Orthorhombic VMoIrAu from first principles

VMoIrAu was derived from VMoIrRh (Pmmm) by replacing Rh by Au.

The geometry is from r2SCAN (our DFT code, 500 eV cutoff) under symmetry constraints. Values from the hybrid HSE06 (our DFT code) follow a separate relaxation.

Computing times, on virtual CPUs of a shared AMD EPYC server
Method | k-points | One run
r2SCAN (our DFT code) | 11×11×11 | 68 s on 1 CPU
MS-PBEl (VASP) | 11×11×11 | not given
r2SCAN+SOC (our DFT code) | 11×11×11 | 73 s on 2 CPUs
HSE06 (our DFT code) | 9×9×9 | 48 s on 4 CPUs
HSEsol (our DFT code) | 9×9×9 | 47 s on 4 CPUs
One run is the wall time to compute the 4-atom cell from scratch, at fixed geometry with those k-points, plus any analysis of its bands, orbitals and charges, which differs between methods.

The plasma energy is the unscreened one, from the bands' slopes on the Fermi surface, which was sampled on a fine grid of its own, and not on the k-mesh. It is not the plasmon's energy, which is shifted by transitions between bands. Among metals that have been measured, Drude fits to optical data mostly come within 10% of such values for simple and noble metals. They are up to about 40% lower for transition metals and their compounds, and lower still for strongly correlated ones. The mean over directions is a root mean square. Spin-orbit coupling can matter with Au and Ir: in tests on metals with 5d elements, it lowered the plasma energy by 5% typically and 17% at most. The product ρλ of resistivity and mean free path follows from the Fermi surface alone, which was sampled on a fine grid of its own, and not on the k-mesh. It assumes one mean free path λ for all electrons, and gives neither ρ nor λ by itself. The smaller it is, the less resistivity a thin film's or wire's surfaces add. As a guide to real films it is rough: among metals that have been measured, fits to resistivity against thickness match it for some, and are larger for most, at times tenfold. The mean over directions is a harmonic one. Spin-orbit coupling can matter with Au and Ir: in tests on W and Pt, it raised ρλ by 10 to 25%. HSE06 tends to make a metal's bands too wide and its moments too large, so a GGA is often nearer to measurement.

The crystal is orthorhombic (Pmmm). Its primitive cell in fractional coordinates:
a, b, c = 4.035, 3.804, 3.852 Å; α, β, γ = 90°, 90°, 90°
V 0 0 0
Mo 0 0.5 0.5
Au 0.5 0.5 0
Ir 0.5 0 0.5

At 0 K, PBEsol in our DFT code finds an imaginary vibration in a supercell of 256 atoms, which may only come from too few k-points, though PBEsol in the program VASP finds no imaginary vibration at the zone centre.

Property | Method and value
Formation energy (eV/atom) | r2SCAN gives −0.099, HSE06 gives −0.092
Volume per atom (Å³) | r2SCAN gives 14.78, HSE06 gives 14.59
Drude plasma energy (mean over directions), in eV | r2SCAN gives 5.27
Resistivity times mean free path, ρλ (mean over directions), in 10⁻¹⁶ Ω m² | r2SCAN gives 10.08

It has no band gap in r2SCAN, and the states at the Fermi level are mainly V d and Mo d. It has none in HSE06 or HSEsol either.